Relaxed structures: In4AlPSb4

In In4AlPSb4, a fraction x of the P atoms was replaced by As. Every composition used one cell of 20 atoms with 2 of these sites, and the atoms and the lattice relaxed.

In4AlPSb4 (I-4m2), relaxed in HSE06 (VASP):
{"group": "I-4m2", "cell": {"a": 4.479, "c": 31.727}, "sites": [["Al", "2b", 0, 0, 0.5], ["In", "4e", 0, 0, 0.1006], ["In", "4e", 0, 0, 0.2934], ["P", "2d", 0, 0.5, 0.75], ["Sb", "4f", 0, 0.5, 0.1535], ["Sb", "4f", 0, 0.5, 0.5469]]}

In4AlPSb4 (I-4m2), relaxed in PBEsol (VASP):
{"group": "I-4m2", "cell": {"a": 4.474, "c": 31.584}, "sites": [["Al", "2b", 0, 0, 0.5], ["In", "4e", 0, 0, 0.1008], ["In", "4e", 0, 0, 0.2931], ["P", "2d", 0, 0.5, 0.75], ["Sb", "4f", 0, 0.5, 0.1537], ["Sb", "4f", 0, 0.5, 0.5472]]}

In4AlPSb4 (started in I-4m2), relaxed in MS-B86bl (VASP):
{"group": "F222", "cell": {"a": 6.381, "b": 6.386, "c": 31.817}, "sites": [["Al", "4b", 0, 0, 0.5], ["In", "8g", 0, 0, 0.1006], ["In", "8g", 0, 0, 0.2936], ["P", "4c", 0.25, 0.25, 0.25], ["Sb", "8h", 0.25, 0.25, 0.0472], ["Sb", "8h", 0.25, 0.25, 0.6534]]}

In8Al2AsPSb8 (C222), relaxed in PBEsol (VASP):
{"group": "C222", "cell": {"a": 6.35, "b": 31.661, "c": 6.351}, "sites": [["Al", "4k", 0.25, 0.25, 0.2482], ["As", "2c", 0, 0.5, 0.5], ["In", "8l", 0.2447, 0.0444, 0.2445], ["In", "8l", 0.2484, 0.3501, 0.7479], ["P", "2a", 0, 0, 0], ["Sb", "4g", 0, 0.2027, 0], ["Sb", "4g", 0, 0.4027, 0], ["Sb", "4h", 0, 0.0972, 0.5], ["Sb", "4h", 0, 0.2964, 0.5]]}

In8Al2AsPSb8 (C222), relaxed in MS-B86bl (VASP):
{"group": "C222", "cell": {"a": 6.403, "b": 31.952, "c": 6.403}, "sites": [["Al", "4k", 0.25, 0.25, 0.2507], ["As", "2a", 0, 0, 0], ["In", "8l", 0.2448, 0.4553, 0.2541], ["In", "8l", 0.2486, 0.15, 0.7507], ["P", "2c", 0, 0.5, 0.5], ["Sb", "4g", 0, 0.2034, 0], ["Sb", "4g", 0, 0.4025, 0], ["Sb", "4h", 0, 0.0973, 0.5], ["Sb", "4h", 0, 0.2971, 0.5]]}

In4AlAsSb4 (I-4m2), relaxed in HSE06 (VASP):
{"group": "I-4m2", "cell": {"a": 4.511, "c": 31.913}, "sites": [["Al", "2b", 0, 0, 0.5], ["As", "2d", 0, 0.5, 0.75], ["In", "4e", 0, 0, 0.0992], ["In", "4e", 0, 0, 0.2959], ["Sb", "4f", 0, 0.5, 0.1516], ["Sb", "4f", 0, 0.5, 0.5463]]}

In4AlAsSb4 (I-4m2), relaxed in PBEsol (VASP):
{"group": "I-4m2", "cell": {"a": 4.506, "c": 31.763}, "sites": [["Al", "2b", 0, 0, 0.5], ["As", "2d", 0, 0.5, 0.75], ["In", "4e", 0, 0, 0.0994], ["In", "4e", 0, 0, 0.2958], ["Sb", "4f", 0, 0.5, 0.1517], ["Sb", "4f", 0, 0.5, 0.5465]]}

In4AlAsSb4 (started in I-4m2), relaxed in MS-B86bl (VASP):
{"group": "F222", "cell": {"a": 6.422, "b": 6.429, "c": 32.083}, "sites": [["Al", "4b", 0, 0, 0.5], ["As", "4c", 0.25, 0.25, 0.25], ["In", "8g", 0, 0, 0.0996], ["In", "8g", 0, 0, 0.2958], ["Sb", "8h", 0.25, 0.25, 0.0467], ["Sb", "8h", 0.25, 0.25, 0.6517]]}
